Relaxed structures: MgGd3O

In MgGd3O, one Mg atom in 6 was replaced by Mn, Cu or Cd. All runs used one cell of 30 atoms, in which the atoms and the lattice relaxed.

Mn substituting for Mg in MgGd3O (R-3m), 1 in 6, spin-polarized, relaxed in PBEsol:
{"group": "P-3m1", "cell": {"a": 6.779, "c": 16.684}, "sites": [["Gd", "3e", 0, 0.5, 0], ["Gd", "3f", 0, 0.5, 0.5], ["Gd", "6i", 0.1646, 0.3291, 0.8364], ["Gd", "6i", 0.1666, 0.3332, 0.3326], ["Mg", "1b", 0, 0, 0.5], ["Mg", "2d", "1/3", "2/3", 0.1675], ["Mg", "2d", "1/3", "2/3", 0.6679], ["Mn", "1a", 0, 0, 0], ["O", "2c", 0, 0, 0.249], ["O", "2d", "1/3", "2/3", 0.4164], ["O", "2d", "1/3", "2/3", 0.9177]]}

Mn substituting for Mg in MgGd3O (R-3m), 1 in 6, spin-polarized, relaxed in r2SCAN:
{"group": "P-3m1", "cell": {"a": 6.862, "c": 17.025}, "sites": [["Gd", "3e", 0, 0.5, 0], ["Gd", "3f", 0, 0.5, 0.5], ["Gd", "6i", 0.1658, 0.3316, 0.8347], ["Gd", "6i", 0.1665, 0.3331, 0.3331], ["Mg", "1b", 0, 0, 0.5], ["Mg", "2d", "1/3", "2/3", 0.1676], ["Mg", "2d", "1/3", "2/3", 0.6672], ["Mn", "1a", 0, 0, 0], ["O", "2c", 0, 0, 0.2487], ["O", "2d", "1/3", "2/3", 0.4165], ["O", "2d", "1/3", "2/3", 0.917]]}

Cu substituting for Mg in MgGd3O (R-3m), 1 in 6, spin-polarized, relaxed in PBEsol:
{"group": "P-3m1", "cell": {"a": 6.773, "c": 16.63}, "sites": [["Cu", "1a", 0, 0, 0], ["Gd", "3e", 0, 0.5, 0], ["Gd", "3f", 0, 0.5, 0.5], ["Gd", "6i", 0.1646, 0.3292, 0.8374], ["Gd", "6i", 0.1666, 0.3332, 0.332], ["Mg", "1b", 0, 0, 0.5], ["Mg", "2d", "1/3", "2/3", 0.1666], ["Mg", "2d", "1/3", "2/3", 0.6689], ["O", "2c", 0, 0, 0.2476], ["O", "2d", "1/3", "2/3", 0.4161], ["O", "2d", "1/3", "2/3", 0.9183]]}

Cu substituting for Mg in MgGd3O (R-3m), 1 in 6, spin-polarized, relaxed in r2SCAN:
{"group": "P-3m1", "cell": {"a": 6.852, "c": 16.926}, "sites": [["Cu", "1a", 0, 0, 0], ["Gd", "3e", 0, 0.5, 0], ["Gd", "3f", 0, 0.5, 0.5], ["Gd", "6i", 0.1645, 0.329, 0.8378], ["Gd", "6i", 0.1666, 0.3333, 0.3317], ["Mg", "1b", 0, 0, 0.5], ["Mg", "2d", "1/3", "2/3", 0.1659], ["Mg", "2d", "1/3", "2/3", 0.6692], ["O", "2c", 0, 0, 0.2479], ["O", "2d", "1/3", "2/3", 0.4162], ["O", "2d", "1/3", "2/3", 0.9183]]}

Cd substituting for Mg in MgGd3O (R-3m), 1 in 6, spin-polarized, relaxed in PBEsol:
{"group": "P-3m1", "cell": {"a": 6.792, "c": 16.7}, "sites": [["Cd", "1a", 0, 0, 0], ["Gd", "3e", 0, 0.5, 0], ["Gd", "3f", 0, 0.5, 0.5], ["Gd", "6i", 0.166, 0.3321, 0.8346], ["Gd", "6i", 0.1667, 0.3334, 0.3329], ["Mg", "1b", 0, 0, 0.5], ["Mg", "2d", "1/3", "2/3", 0.1667], ["Mg", "2d", "1/3", "2/3", 0.667], ["O", "2c", 0, 0, 0.2491], ["O", "2d", "1/3", "2/3", 0.4165], ["O", "2d", "1/3", "2/3", 0.9173]]}

Cd substituting for Mg in MgGd3O (R-3m), 1 in 6, spin-polarized, relaxed in r2SCAN:
{"group": "P-3m1", "cell": {"a": 6.866, "c": 17.022}, "sites": [["Cd", "1a", 0, 0, 0], ["Gd", "3e", 0, 0.5, 0], ["Gd", "3f", 0, 0.5, 0.5], ["Gd", "6i", 0.1663, 0.3326, 0.8343], ["Gd", "6i", 0.1666, 0.3333, 0.3331], ["Mg", "1b", 0, 0, 0.5], ["Mg", "2d", "1/3", "2/3", 0.1666], ["Mg", "2d", "1/3", "2/3", 0.6669], ["O", "2c", 0, 0, 0.2488], ["O", "2d", "1/3", "2/3", 0.4164], ["O", "2d", "1/3", "2/3", 0.9173]]}
